Crystal record: LiY3Pd2Hg2 (R-3m)

The starting structure is that of LiPd2Hg (Fm-3m), with half of the Pd replaced by Y and half of the Li replaced by Y in one ordered arrangement.

PBE: plane-wave DFT (Quantum ESPRESSO), gave the structure
PET-OMat-S: machine-learned potential, relaxed for itself

Computing times, on virtual CPUs of a shared server
Method | k-points | One run
PBE (Quantum ESPRESSO) | 9×9×9 | 3.3 min on 8 CPUs
PET-OMat-S | n/a | under 1 s on 1 CPU
One run is the wall time to compute the 8-atom cell from scratch, at fixed geometry with those k-points, plus any analysis of its bands, orbitals and charges, which differs between methods.

A machine-learned potential finds that this structure, once disturbed, distorts and gains at least 192 meV per atom. The density of states is a broadened average over interpolated bands, and can be 20% or more from the value at the Fermi level itself.

The crystal is trigonal (R-3m). Its primitive cell in extended XYZ format, in Å:
8
Lattice="-2.3225 4.0227 0 2.3225 4.0227 0 -2.3225 -1.3409 -10.6167" pbc="T T T"
Li -2.322 1.341 -5.308
Y 0 0 0
Y -2.322 1.341 -8.381
Y 0 5.364 -2.236
Pd 0 2.682 -7.55
Pd -2.322 4.023 -3.067
Hg -2.322 4.023 -6.396
Hg 0 2.682 -4.22

Property | Method and value
Formation energy (eV/atom) | PBE gives −0.309, PET-OMat-S gives −0.318
Volume per atom (Å³) | PBE gives 24.80, PET-OMat-S gives 24.60
Density of states at E_F (states/eV per atom) | PBE gives 0.76

It has no band gap in PBE.

At 0 K, PET-OMat-S finds almost no stiffness against one strain.